Relaxed structures: MgGeAs2

In MgGeAs2, every Mg atom was replaced by Ca, Sn or Pb. Each began in the structure of MgGeAs2, and the atoms and the lattice relaxed within its symmetry.

MgGeAs2 (I-42d), relaxed in PBEsol (GPAW):
{"group": "I-42d", "cell": {"a": 5.974, "c": 11.062}, "sites": [["As", "8d", 0.2254, 0.75, 0.625], ["Ge", "4b", 0, 0, 0.5], ["Mg", "4a", 0, 0, 0]]}

MgGeAs2 (I-42d), relaxed in OFR2 (VASP):
{"group": "I-42d", "cell": {"a": 5.929, "c": 11.072}, "sites": [["As", "8d", 0.2266, 0.75, 0.625], ["Ge", "4b", 0, 0, 0.5], ["Mg", "4a", 0, 0, 0]]}

CaGeAs2 (I-42d), unstable to distortion according to a learned potential, relaxed in PBEsol (GPAW):
{"group": "I-42d", "cell": {"a": 6.936, "c": 8.292}, "sites": [["As", "8d", 0.1895, 0.75, 0.625], ["Ca", "4a", 0, 0, 0], ["Ge", "4b", 0, 0, 0.5]]}

CaGeAs2 (I-42d), unstable to distortion according to a learned potential, relaxed in OFR2 (VASP):
{"group": "I-42d", "cell": {"a": 6.889, "c": 8.374}, "sites": [["As", "8d", 0.1892, 0.75, 0.625], ["Ca", "4a", 0, 0, 0], ["Ge", "4b", 0, 0, 0.5]]}

SnGeAs2 (I-42d), unstable to distortion according to a learned potential, relaxed in PBEsol (GPAW):
{"group": "I-42d", "cell": {"a": 6.924, "c": 7.951}, "sites": [["As", "8d", 0.2094, 0.75, 0.625], ["Ge", "4b", 0, 0, 0.5], ["Sn", "4a", 0, 0, 0]]}

SnGeAs2 (I-42d), unstable to distortion according to a learned potential, relaxed in OFR2 (VASP):
{"group": "I-42d", "cell": {"a": 6.84, "c": 8.35}, "sites": [["As", "8d", 0.2064, 0.75, 0.625], ["Ge", "4b", 0, 0, 0.5], ["Sn", "4a", 0, 0, 0]]}

PbGeAs2 (I-42d), unstable to distortion according to a learned potential, relaxed in PBEsol (GPAW):
{"group": "I-42d", "cell": {"a": 7.041, "c": 8.161}, "sites": [["As", "8d", 0.1901, 0.75, 0.625], ["Ge", "4b", 0, 0, 0.5], ["Pb", "4a", 0, 0, 0]]}

PbGeAs2 (I-42d), unstable to distortion according to a learned potential, relaxed in OFR2 (VASP):
{"group": "I-42d", "cell": {"a": 6.995, "c": 8.387}, "sites": [["As", "8d", 0.1875, 0.75, 0.625], ["Ge", "4b", 0, 0, 0.5], ["Pb", "4a", 0, 0, 0]]}
